Tetragonal LiPSe2 from first principles

LiPSe2 was built from LiAsSe2 (Cc) by replacing As by P, then relaxing it anew from a structure of space group P4/mmm.

PBE: plane-wave DFT (VASP), gave the structure
PET-OMat-S: machine-learned potential, relaxed for itself

Computing times, on virtual CPUs of a shared server
Method | k-points | One run
PBE (VASP) | 11×11×8 | 46 s on 1 CPU
PET-OMat-S | n/a | under 1 s on 1 CPU
One run is the wall time to compute the 4-atom cell from scratch, at fixed geometry with those k-points, plus any analysis of its bands, orbitals and charges, which differs between methods.

A machine-learned potential finds that this structure, once disturbed, distorts and gains at least 153 meV per atom. The density of states is a broadened average over interpolated bands, and can be 20% or more from the value at the Fermi level itself. The orbitals' densities at the program's own Fermi level add up to more than the PBE density of states. Two such values in three are over 10% too low, and some by half. The formation energy's elemental references include orthorhombic P. The Fermi velocity is from interpolated bands, which at times puts it 10 to 20% too low.

The crystal is tetragonal (P4/mmm). Its primitive cell in fractional coordinates:
a, b, c = 3.75, 3.75, 5.197 Å; α, β, γ = 90°, 90°, 90°
Li 0 0 0.5
P 0.5 0.5 0
Se 0 0 0
Se 0.5 0.5 0.5

Property | Method and value
Formation energy (eV/atom) | PBE gives −0.334, PET-OMat-S gives −0.349
Volume per atom (Å³) | PBE gives 18.27, PET-OMat-S gives 18.18
Bulk modulus (GPa) | PBE gives 63, PET-OMat-S gives 66
Density of states at E_F (states/eV per atom) | PBE gives 0.28
Shear modulus (GPa) | PBE gives 36, PET-OMat-S gives 29
Debye temperature from elasticity (K) | PBE gives 356, PET-OMat-S gives 320
Highest phonon at Γ (cm⁻¹) | PBE gives 348, PET-OMat-S gives 345
Mean Fermi velocity (10⁵ m/s) | PBE gives 4.3

It has no band gap in PBE, and the states at the Fermi level are mainly Se p and P p.

At 0 K, PBE finds it unstable, with imaginary vibration at the zone centre (down to 355i cm⁻¹). In PBE another structure, of space group Cc, lies 190 meV/atom lower.